Crystal record: Ba4Si7Ge (C2)

This crystal was derived from BaGe2 (I41/amd) by replacing 87.5% of the Ge by Si in an ordered pattern.

Structure relaxed by PBEsol in the program VASP. Relaxed separately: the machine-learned potential PET-OMat-S.

Computing times, on virtual CPUs of a shared server
Method | k-points | One run
PBEsol (VASP) | 5×5×5 | 4.2 min on 2 CPUs
PET-OMat-S | n/a | under 1 s on 1 CPU
One run is the wall time to compute the 12-atom cell from scratch, at fixed geometry with those k-points, plus any analysis of its bands, orbitals and charges, which differs between methods.

The density of states is a broadened average over interpolated bands, and can be 20% or more from the value at the Fermi level itself.

Formation energy (eV/atom): PBEsol gives −0.402, PET-OMat-S gives −0.337
Volume per atom (Å³): PBEsol gives 25.20, PET-OMat-S gives 26.18
Bulk modulus (GPa): PET-OMat-S gives 46
Density of states within 0.4 eV of E_F (states/eV per atom): PBEsol gives 0.33

It has no band gap in PBEsol.

At 0 K, PET-OMat-S finds no imaginary vibration in a supercell of 48 atoms.

The crystal is monoclinic, C2 (No. 5), with a = 6.537 Å, b = 14.150 Å, c = 6.539 Å, β = 91.0°. Its sites are Si 4c (0.259, 0.1679, 0.243), 2b (0, 0.9134, 1/2), 2a (0, 0.4180, 0), 4c (0.253, 0.3331, 0.249), 2a (0, 0.5841, 0); Ge 2b (0, 0.0825, 1/2); Ba 2a (0, 0.0001, 0), 2b (0, 0.4991, 1/2), 4c (0.246, 0.2505, 0.749).